LaHfC (Pmmn)

This crystal was modelled from LaScC (Pmmn) by replacing Sc by Hf.

The geometry is from r2SCAN (our DFT code, 500 eV cutoff) under symmetry constraints. Values from PBEsol (our DFT code) follow a separate relaxation.

Computing times, on virtual CPUs of a shared AMD EPYC server
Method | k-points | One run
r2SCAN (our DFT code) | 10×8×4 | 63 s on 1 CPU
PBEsol (our DFT code) | 10×8×4 | 50 s on 1 CPU
HSE06 (our DFT code) | 8×7×3 | 1.8 min on 2 CPUs
HSE12s (our DFT code) | 8×7×3 | 1.8 min on 2 CPUs
One run is the wall time to compute the 6-atom cell from scratch, at fixed geometry with those k-points, plus any analysis of its bands, orbitals and charges, which differs between methods.

The formation energy's elemental references include diamond-cubic C. The plasma energy is the unscreened one, from the bands' slopes on the Fermi surface, which was sampled on a fine grid of its own, and not on the k-mesh. It is not the plasmon's energy, which is shifted by transitions between bands. Among metals that have been measured, Drude fits to optical data mostly come within 10% of such values for simple and noble metals. They are up to about 40% lower for transition metals and their compounds, and lower still for strongly correlated ones. The mean over directions is a root mean square. Spin-orbit coupling can matter with Hf: in tests on metals with 5d elements, it lowered the plasma energy by 5% typically and 17% at most. The resistivity is only the part that phonons cause in a perfect, ordered crystal, by the Boltzmann equation with harmonic phonons and no thermal expansion. In tests, half of 74 compounds measured 1.1 to 2 times r2SCAN's value, or 1.2 to 2.1 times PBEsol's, in part from their defects. A quarter measured more, carbides often several times as much, and a few about a third less than was computed. Spin-orbit coupling is left out, and can matter with Hf: in tests with Ta, W, Re, Ir and Pt, leaving it out put the resistivity 4 to 36% low. With a mean free path under about 3 nm a real metal's resistivity begins to saturate. That is left out, and may be why PBEsol puts titanium's and vanadium's about 25% high. Vanadium's is 60% high in r2SCAN, which makes its coupling too strong. The mean over directions is the inverse of the mean conductivity, and is near a polycrystal's value.

The crystal is orthorhombic (Pmmn). Its primitive cell in JSON:
{"lattice_angstrom": [[3.503, 0.0, 0.0], [0.0, 4.6075, 0.0], [0.0, 0.0, 8.1656]], "species": ["C", "C", "Hf", "Hf", "La", "La"], "fractional": [[0.0, 0.5, 0.5966], [0.5, 0.0, 0.4034], [0.0, 0.0, 0.5792], [0.5, 0.5, 0.4208], [0.0, 0.0, 0.1691], [0.5, 0.5, 0.8309]]}

Property | r2SCAN | PBEsol
Formation energy (eV/atom) | −0.534 | −0.435
Volume per atom (Å³) | 21.97 | 20.85
Resistivity from phonons at 300 K (mean over directions), in μΩ cm | n/a | 49.1
Drude plasma energy (mean over directions), in eV | 3.12 | 3.27

It has no band gap in r2SCAN, and the states at the Fermi level are mainly La d and Hf d. It has none in HSE06 or HSE12s either. SCAN in the program GPAW has no result, as it didn't converge within the allowed steps.

At 0 K, PBEsol finds no imaginary vibration in a supercell of 144 atoms.